Relaxed structures: In5Te2Se2S

Films of In5Te2Se2S with (11-20) faces were cut to different thicknesses. Each has the bulk's composition, and bare surfaces. The in-plane lattice was held at the bulk's, and all atoms relaxed.

The (11-20) surface of In5Te2Se2S (R3m), 4.2 Å film, relaxed in PBEsol:
20
Lattice="17.4048 -0.0028 0 -0.9944 7.141 0 0 0 15.0804" pbc="T T F"
Te 1.508 1.55 6.127
Te 14.896 5.085 6.085
Se 11.644 2.871 6.325
Se 8.128 6.069 6.359
In 13.768 0.415 6.543
In 6.609 3.148 6.507
S 4.416 5.327 6.698
In 16.787 3.303 7.272
In 2.622 7.002 7.333
In 9.88 4.49 7.523
In 10.377 0.919 7.558
In 3.119 3.431 7.747
In 16.289 6.874 7.809
S 4.913 1.757 8.383
In 13.27 3.985 8.537
In 6.111 6.719 8.573
Se 8.626 2.498 8.722
Se 11.147 6.442 8.755
Te 15.393 1.514 8.995
Te 1.011 5.12 8.953

The (11-20) surface of In5Te2Se2S (R3m), 4.2 Å film, relaxed in r2SCAN:
20
Lattice="17.86 0.0445 0 -1.001 7.1883 0 0 0 15.0804" pbc="T T F"
Te 1.656 1.521 6.146
Te 15.382 5.082 6.135
Se 11.766 3.192 6.331
Se 8.284 6.437 6.33
In 14.098 0.428 6.534
In 6.892 2.592 6.473
S 4.529 5.36 6.646
In 17.319 3.314 7.286
In 2.775 7.035 7.375
In 10.023 4.82 7.51
In 10.524 1.225 7.571
In 3.276 3.441 7.705
In 16.819 6.909 7.794
S 5.029 1.766 8.435
In 13.597 4.022 8.547
In 6.392 6.186 8.608
Se 11.266 6.786 8.749
Se 8.784 2.843 8.751
Te 15.883 1.487 8.946
Te 1.155 5.115 8.935

The (11-20) surface of In5Te2Se2S (R3m), 6.2 Å film, relaxed in PBEsol:
30
Lattice="17.4048 -0.0028 0 -0.9944 7.141 0 0 0 17.1608" pbc="T T F"
In 3.261 6.696 6.299
In 13.435 0.528 6.437
In 6.509 2.106 6.422
Te 1.574 1.778 6.468
Te 14.888 5.521 6.452
In 9.572 4.852 6.613
Se 11.574 2.69 6.705
Se 7.688 7.012 6.716
S 4.763 4.419 6.835
In -0.416 3.702 6.892
In 0.057 0.093 8.58
S 5.113 0.965 8.58
In 10.058 1.332 8.58
Te 15.236 1.958 8.58
In 3.42 2.979 8.58
Se 8.12 3.43 8.58
In 13.087 4.125 8.58
Te 1.291 5.407 8.58
In 6.277 5.59 8.58
Se 11.193 6.16 8.58
In -0.416 3.702 10.269
S 4.763 4.419 10.325
Se 7.688 7.012 10.444
Se 11.574 2.69 10.456
In 9.572 4.852 10.547
In 13.435 0.528 10.724
Te 1.574 1.778 10.693
In 6.509 2.106 10.739
Te 14.888 5.521 10.708
In 3.261 6.696 10.862

The (11-20) surface of In5Te2Se2S (R3m), 6.2 Å film, relaxed in r2SCAN:
30
Lattice="17.86 0.0445 0 -1.001 7.1883 0 0 0 17.1608" pbc="T T F"
In 3.381 6.713 6.264
In 13.754 0.566 6.361
In 6.716 2.165 6.387
Te 1.594 1.84 6.472
In 9.847 4.959 6.512
Te 15.315 5.5 6.454
Se 11.895 2.702 6.736
Se 7.897 7.124 6.736
In -0.442 3.685 6.885
S 4.913 4.504 6.857
In 0.059 0.084 8.58
S 5.227 1.01 8.58
In 10.27 1.416 8.58
Te 15.709 1.951 8.58
In 3.593 3.023 8.58
Se 8.37 3.533 8.58
In 13.345 4.171 8.58
Te 1.229 5.433 8.58
In 6.505 5.651 8.58
Se 11.545 6.23 8.58
In -0.442 3.685 10.276
S 4.913 4.504 10.304
Se 11.895 2.702 10.425
Se 7.897 7.124 10.425
In 9.847 4.959 10.649
Te 1.594 1.84 10.688
Te 15.315 5.5 10.706
In 13.754 0.566 10.8
In 6.716 2.165 10.773
In 3.381 6.713 10.897

The (11-20) surface of In5Te2Se2S (R3m), 8.3 Å film, relaxed in PBEsol:
40
Lattice="17.4048 -0.0028 0 -0.9944 7.141 0 0 0 19.2412" pbc="T T F"
Te 14.976 5.334 6.08
Te 1.637 1.88 6.222
In 9.668 4.949 6.346
In 13.479 0.429 6.422
In 6.417 2.095 6.474
In 3.159 6.824 6.618
Se 11.497 2.518 6.703
S 4.784 4.604 6.825
Se 8.539 0.034 6.937
In -0.456 3.588 7.067
In 0.023 0.018 7.882
In 13.187 3.971 8.242
In 3.317 3.222 8.376
In 10.304 1.065 8.616
Se 8.133 3.551 8.577
In 6.343 5.559 8.626
Te 15.315 1.868 8.686
Te 1.174 5.349 8.678
Se 11.133 6.119 8.698
S 5.066 1.269 8.848
S 4.569 4.839 10.394
Se 11.63 2.549 10.543
Te 1.671 1.779 10.563
In 6.841 1.988 10.615
In 9.807 4.635 10.626
Te 14.818 5.438 10.555
Se 7.636 7.122 10.665
In 2.819 6.793 10.865
In 13.684 0.4 11
In -0.474 3.589 11.359
In 0.041 0.017 12.174
Se 8.042 3.604 12.304
S 5.281 1.033 12.416
Se 11 6.088 12.538
In 3.656 3.253 12.624
In 12.981 3.999 12.819
In 5.92 5.665 12.767
In 10.165 1.378 12.895
Te 1.14 5.45 13.02
Te 15.473 1.763 13.161
